Relaxed structures: Ag2AlGaAs2I2

Films of Ag2AlGaAs2I2 with (100) faces were cut to different thicknesses. Each has the bulk's composition, and bare surfaces. Indices refer to the conventional cell of the ordered crystal (C2). The in-plane lattice was held at the bulk's, and all atoms relaxed.

Ag2AlGaAs2I2 (C2), relaxed in PBEsol:
{"group": "C2", "cell": {"a": 8.617, "b": 12.012, "c": 6.108, "beta": 134.57}, "sites": [["Ag", "2a", 0, 0.6131, 0], ["Ag", "2b", 0, 0.9062, 0.5], ["Al", "2b", 0, 0.4019, 0.5], ["As", "4c", 0.2371, 0.4999, 0.9824], ["Ga", "2a", 0, 0.0735, 0], ["I", "4c", 0.2176, 0.2527, 0.4647]]}

The (100) surface of Ag2AlGaAs2I2 (C2), 6.1 Å film, relaxed in PBEsol:
16
Lattice="12.0119 0 0 0 6.1076 0 0 0 18.9794" pbc="T T F"
As 0.344 3.633 6.544
Ag 1.235 1.277 6.706
As 2.334 5.16 6.818
Ga 11.106 5.901 6.863
I 8.674 2.9 8.458
Ag 11.5 2.362 8.641
Al 1.275 4.482 8.828
I 5.574 6.098 8.845
I 11.58 6.028 10.134
Al 7.281 1.536 10.151
Ag 5.494 3.656 10.338
I 2.668 3.117 10.522
Ga 5.1 0.117 12.116
As 8.34 0.858 12.162
Ag 7.241 4.74 12.274
As 6.35 2.385 12.435

The (100) surface of Ag2AlGaAs2I2 (C2), 9.2 Å film, relaxed in PBEsol:
24
Lattice="12.0119 0 0 0 6.1076 0 0 0 22.0487" pbc="T T F"
I 3.282 2.996 6.947
As 11.512 4.737 7.224
Ga 5.52 1.045 8.217
Ag 5.191 4.711 8.241
Al 1.591 4.492 8.291
Ag 11.537 0.802 8.53
As 6.74 2.909 9.176
As 11.749 3.226 9.295
I 8.854 6.015 9.56
I 2.904 6.077 9.888
Ag 0.726 1.467 11.024
Al 7.215 1.467 11.024
Ag 5.835 4.521 11.024
Ga 10.628 4.521 11.024
I 2.904 2.964 12.16
I 8.854 3.026 12.489
As 11.749 5.815 12.754
As 6.74 0.025 12.872
Ag 11.537 2.132 13.519
Ga 5.52 1.889 13.831
Ag 5.191 4.331 13.807
Al 1.591 4.549 13.758
As 11.512 4.304 14.824
I 3.282 6.046 15.101

The (100) surface of Ag2AlGaAs2I2 (C2), 12.3 Å film, relaxed in PBEsol:
32
Lattice="12.0119 0 0 0 6.1076 0 0 0 25.118" pbc="T T F"
I 3.266 2.402 6.864
As 11.706 4.464 7.269
Ga 5.423 0.663 8.168
Al 1.662 3.75 8.4
Ag 11.785 0.326 8.781
Ag 6.549 4.542 8.917
As 11.227 2.854 9.126
I 3 5.673 9.634
I 8.76 6.078 9.746
As 5.56 2.462 9.88
Ag 1.25 1.96 10.462
Ga 10.935 4.563 10.848
Al 7.033 1.361 11.385
Ag 4.956 4.456 11.397
As 0.176 0.077 12.081
I 8.815 3.076 12.487
I 2.809 2.882 12.631
As 6.181 5.881 13.037
Ag 10.962 1.502 13.721
Al 1.027 4.597 13.733
Ga 4.929 1.395 14.27
Ag 7.256 3.997 14.656
As 11.566 3.496 15.238
I 2.754 5.987 15.372
I 9.006 0.285 15.484
As 5.221 3.104 15.992
Ag 0.543 1.416 16.201
Ag 5.779 5.632 16.337
Al 7.668 2.207 16.718
Ga 11.429 5.294 16.95
As 5.7 1.494 17.849
I 9.272 3.556 18.254

The (100) surface of Ag2AlGaAs2I2 (C2), 15.3 Å film, relaxed in PBEsol:
40
Lattice="12.0119 0 0 0 6.1076 0 0 0 28.1873" pbc="T T F"
I 3.34 2.605 7.233
As 11.592 4.427 7.461
Ag 5.219 4.543 8.325
Ga 5.758 0.846 8.395
Al 1.521 3.863 8.658
Ag 11.471 0.381 8.853
As 6.898 2.843 9.292
As 11.206 2.874 9.408
I 2.923 5.648 9.949
I 8.786 5.866 10.048
Ag 1.137 1.765 10.695
Ag 5.466 3.974 11.12
Al 7.256 1.614 11.307
Ga 10.831 4.445 11.252
As 5.793 0.065 12.421
As 0.176 6.015 12.462
I 2.94 2.961 12.677
I 8.97 2.998 12.837
Ga 4.86 1.437 14.094
Ag 11.075 1.437 14.094
Al 1.133 4.491 14.094
Ag 6.61 4.491 14.094
I 8.97 5.983 15.351
I 2.94 6.021 15.51
As 0.176 2.966 15.725
As 5.793 2.809 15.767
Al 7.256 1.26 16.881
Ga 10.831 4.537 16.936
Ag 5.466 5.008 17.067
Ag 1.137 1.109 17.492
I 8.786 3.116 18.139
I 2.923 3.333 18.238
As 11.206 0 18.779
As 6.898 0.031 18.895
Ag 11.471 2.493 19.334
Al 1.521 5.118 19.529
Ga 5.758 2.028 19.792
Ag 5.219 4.439 19.863
As 11.592 4.555 20.727
I 3.34 0.269 20.954
